Computed properties of CoIrNi2Cu2 (C2/m)

This crystal was built from CoPtCu (C2/m; itself made from Cu by substitution) by making a 1 + 1 superlattice of Co and Ir (001) planes ({101} on the underlying tetragonal axes), then replacing Pt by Ni.

PBEsol: plane-wave DFT (VASP), gave the structure
MACE-MPA-0: machine-learned potential, relaxed for itself
rMS-RPBEl: meta-GGA DFT (VASP), at the PBEsol geometry
r2SCAN: meta-GGA DFT (GPAW), at the PBEsol geometry

Computing times, on virtual CPUs of a shared Intel Xeon server
Method | k-points | One run
PBEsol (VASP) | 14×7×14 | not given
rMS-RPBEl (VASP) | 14×7×14 | not given
r2SCAN (GPAW) | 14×7×14 | 71 min on 8 CPUs
MACE-MPA-0 | n/a | under 1 s on 1 CPU
PBEsol+DMFT (w2dynamics) | 14×8×14 | not given
One run is the wall time to compute the 6-atom cell from scratch, at fixed geometry with those k-points, plus any analysis of its bands, orbitals and charges, which differs between methods. DMFT's k-points and times are for primitive cells, which can have fewer atoms, and one run covers its bands and all the iterations of its loop.

rMS-RPBEl is a regularised meta-GGA “made simple”, meant for molecules on metals. The density of states is a broadened average over interpolated bands, and can be 20% or more from the value at the Fermi level itself. Bulk CoIrNi2Cu2 was computed with parallel spins. At its relaxed geometry under PBEsol, one antiparallel start ends within 15 meV per magnetic atom, so the true order is left open.

Property | Method and value
Formation energy (eV/atom) | PBEsol gives 0.091, MACE-MPA-0 gives 0.074
Spin moment per atom (μB) | PBEsol gives 0.47, rMS-RPBEl gives 0.51, r2SCAN gives 0.59
Volume per atom (Å³) | PBEsol gives 11.45, MACE-MPA-0 gives 11.97
Bulk modulus (GPa) | MACE-MPA-0 gives 195
Density of states at E_F (states/eV per atom) | PBEsol gives 1.19, rMS-RPBEl gives 0.98, r2SCAN gives 0.83

It has no band gap in PBEsol, and the states at the Fermi level are mainly Ni d, Co d and Ir d. Dynamical mean-field theory (PBEsol+DMFT in w2dynamics; U = 7.3 eV and J = 0.88 eV on Co d; U = 8.5 eV and J = 0.93 eV on Ni d) describes the paramagnet at 600 K. Such results depend on U and J. The paramagnet is a metal whose quasiparticles are damped, so its mass enhancement is rough. It has a mass enhancement of 2.3 and unscreened d moments of up to 1.2 μB.

At 0 K, MACE-MPA-0 finds no imaginary vibration in a supercell of 48 atoms. In PBEsol it is unstable against its elements.

The crystal is monoclinic (C2/m). Its primitive cell in POSCAR format:
CoIrNi2Cu2
1.0
-2.5466 0 0
0 1.1049 -4.9387
1.2733 -5.4756 0.0559
Ir Co Cu Ni
1 1 2 2
Direct
0 0 0
0 0.5 0
0.6711 0.8266 0.3422
0.3289 0.1734 0.6578
0.3352 0.6603 0.6703
0.6649 0.3397 0.3297